Relaxed structures: ScBiSSeTe

One point defect at a time was put into a sheet of ScBiSSeTe: Se-on-S antisite (next to 2 Bi and 4 Sc); Te-on-S antisite (next to 2 Bi and 4 Sc); Se vacancy (next to 2 Bi and 1 Sc). The perfect cell has 20 atoms. Its lattice was held, and the atoms relaxed.

A sheet of ScBiSSeTe, relaxed in LDA (VASP):
20
Lattice="7.8578 0 0 -3.9289 6.9369 0 0 0 19.6249" pbc="T T F"
Te 1.964 0.848 6.453
Te 5.893 0.848 6.453
Te 0 4.826 6.655
Te 3.929 4.826 6.655
Bi 0 2.308 8.021
Bi 3.929 2.308 8.021
Sc -1.964 5.699 8.53
Sc 1.964 5.699 8.53
S 0 6.901 9.934
S 3.929 6.901 9.934
S -1.964 3.501 9.956
S 1.964 3.501 9.956
Sc 1.964 1.212 11.454
Sc 5.893 1.212 11.454
Bi 0 4.655 11.821
Bi 3.929 4.655 11.821
Se 0 2.114 12.919
Se 3.929 2.114 12.919
Se -1.964 6.089 13.149
Se 1.964 6.089 13.149

A neutral Se-on-S antisite (next to 2 Bi and 4 Sc) in a sheet of ScBiSSeTe, 20-atom cell, relaxed in LDA (VASP):
20
Lattice="7.8578 0 0 -3.9289 6.9369 0 0 0 19.6249" pbc="T T F"
Te 1.969 0.848 6.436
Te 5.888 0.848 6.436
Te 0 4.839 6.57
Te 3.929 4.806 6.645
Bi 0 2.332 7.971
Bi 3.929 2.298 8.026
Sc -1.921 5.669 8.487
Sc 1.921 5.669 8.487
S 0 6.89 9.938
Se 3.929 6.931 9.921
S -1.962 3.497 9.959
S 1.962 3.497 9.959
Sc 1.991 1.23 11.499
Sc 5.867 1.23 11.499
Bi 0 4.649 11.828
Bi 3.929 4.655 11.85
Se 0 2.119 12.947
Se 3.929 2.129 12.982
Se -1.957 6.085 13.171
Se 1.957 6.085 13.171

A neutral Te-on-S antisite (next to 2 Bi and 4 Sc) in a sheet of ScBiSSeTe, 20-atom cell, relaxed in LDA (VASP):
20
Lattice="7.8578 0 0 -3.9289 6.9369 0 0 0 19.6249" pbc="T T F"
Te 1.976 0.84 6.41
Te 5.882 0.84 6.41
Te 0 4.894 6.407
Te 3.929 4.751 6.63
Bi 0 2.399 7.856
Bi 3.929 2.266 8.048
Sc -1.857 5.606 8.422
Sc 1.857 5.606 8.422
Te 0 0.046 9.878
S 0 6.855 9.942
S -1.965 3.492 9.971
S 1.965 3.492 9.971
Sc 2.032 1.261 11.581
Sc 5.826 1.261 11.581
Bi 0 4.642 11.841
Bi 3.929 4.665 11.904
Se 0 2.124 12.998
Se 3.929 2.16 13.089
Se -1.939 6.084 13.211
Se 1.939 6.084 13.211

A neutral Se vacancy (next to 2 Bi and 1 Sc) in a sheet of ScBiSSeTe, 20-atom cell, relaxed in LDA (VASP):
19
Lattice="7.8578 0 0 -3.9289 6.9369 0 0 0 19.6249" pbc="T T F"
Te 5.893 0.84 6.466
Te 1.964 0.851 6.48
Te 0.007 4.824 6.663
Te 3.922 4.824 6.663
Bi 0 2.316 8.04
Bi 3.929 2.316 8.04
Sc -1.964 5.688 8.55
Sc 1.964 5.723 8.525
S 1.964 3.573 9.948
S -1.964 3.511 9.97
S -3.879 6.864 9.978
S -0.05 6.864 9.978
Sc 1.964 1.431 11.197
Sc 5.893 1.108 11.519
Bi -0.198 4.671 11.889
Bi 4.127 4.671 11.889
Se 0.061 2.061 12.857
Se 3.868 2.061 12.857
Se 1.964 6.009 13.131
